Relaxed structures: C3HClTe3

In C3HClTe3 at 4 GPa, every Cl atom was replaced by F, Br or I. Each began in the structure of C3HClTe3, and the atoms and the lattice relaxed at 4 GPa within its symmetry.

C3HFTe3 (P21/c), at 4 GPa, relaxed in r2SCAN+D3(BJ):
{"group": "P2_1/c", "cell": {"a": 3.661, "b": 11.7, "c": 12.851, "beta": 102.59}, "sites": [["C", "4e", 0.2844, 0.1017, 0.4263], ["C", "4e", 0.3878, 0.1533, 0.5199], ["C", "4e", 0.4964, 0.6609, 0.6224], ["F", "4e", 0.3005, 0.1069, 0.6083], ["H", "4e", 0.1326, 0.0219, 0.4166], ["Te", "4e", 0.0767, 0.5585, 0.6723], ["Te", "4e", 0.3402, 0.6879, 0.455], ["Te", "4e", 0.3958, 0.1779, 0.2913]]}

C3HFTe3 (P21/c), at 4 GPa, relaxed in rVV10:
{"group": "P2_1/c", "cell": {"a": 3.716, "b": 11.8, "c": 12.956, "beta": 103.25}, "sites": [["C", "4e", 0.282, 0.1008, 0.4293], ["C", "4e", 0.3883, 0.1517, 0.5231], ["C", "4e", 0.489, 0.6605, 0.6177], ["F", "4e", 0.3003, 0.1042, 0.6123], ["H", "4e", 0.1288, 0.0216, 0.4179], ["Te", "4e", 0.0723, 0.5584, 0.6689], ["Te", "4e", 0.3293, 0.6899, 0.4486], ["Te", "4e", 0.4004, 0.1776, 0.2944]]}

C3HBrTe3 (P21/c), at 4 GPa, relaxed in r2SCAN+D3(BJ):
{"group": "P2_1/c", "cell": {"a": 3.947, "b": 11.152, "c": 14.43, "beta": 93.08}, "sites": [["Br", "4e", 0.1617, 0.6252, 0.8815], ["C", "4e", 0.3034, 0.1407, 0.8769], ["C", "4e", 0.3513, 0.6916, 0.9954], ["C", "4e", 0.3538, 0.6314, 0.0751], ["H", "4e", 0.2489, 0.5423, 0.0815], ["Te", "4e", 0.0922, 0.5042, 0.3111], ["Te", "4e", 0.4246, 0.1405, 0.0169], ["Te", "4e", 0.4483, 0.2117, 0.3047]]}

C3HBrTe3 (P21/c), at 4 GPa, relaxed in rVV10:
{"group": "P2_1/c", "cell": {"a": 3.969, "b": 11.306, "c": 14.479, "beta": 92.45}, "sites": [["Br", "4e", 0.1608, 0.623, 0.8808], ["C", "4e", 0.2989, 0.1423, 0.8764], ["C", "4e", 0.3519, 0.6896, 0.9962], ["C", "4e", 0.3569, 0.6296, 0.0756], ["H", "4e", 0.254, 0.5409, 0.0828], ["Te", "4e", 0.0835, 0.5022, 0.3106], ["Te", "4e", 0.4233, 0.1425, 0.0173], ["Te", "4e", 0.4468, 0.2104, 0.3029]]}

C3HITe3 (P21/c), at 4 GPa, relaxed in r2SCAN+D3(BJ):
{"group": "P2_1/c", "cell": {"a": 3.993, "b": 11.389, "c": 14.643, "beta": 93.07}, "sites": [["C", "4e", 0.299, 0.135, 0.8745], ["C", "4e", 0.3611, 0.698, 0.9992], ["C", "4e", 0.3698, 0.6409, 0.0786], ["H", "4e", 0.2659, 0.554, 0.0865], ["I", "4e", 0.149, 0.6202, 0.877], ["Te", "4e", 0.0998, 0.5106, 0.312], ["Te", "4e", 0.417, 0.1383, 0.0127], ["Te", "4e", 0.4267, 0.2186, 0.3036]]}

C3HITe3 (P21/c), at 4 GPa, relaxed in rVV10:
{"group": "P2_1/c", "cell": {"a": 4.013, "b": 11.506, "c": 14.754, "beta": 92.09}, "sites": [["C", "4e", 0.2967, 0.1368, 0.8748], ["C", "4e", 0.3626, 0.696, 0.9993], ["C", "4e", 0.3736, 0.6381, 0.0778], ["H", "4e", 0.2718, 0.5511, 0.086], ["I", "4e", 0.1494, 0.6195, 0.8762], ["Te", "4e", 0.0958, 0.509, 0.3124], ["Te", "4e", 0.4156, 0.1395, 0.0133], ["Te", "4e", 0.424, 0.2155, 0.3034]]}
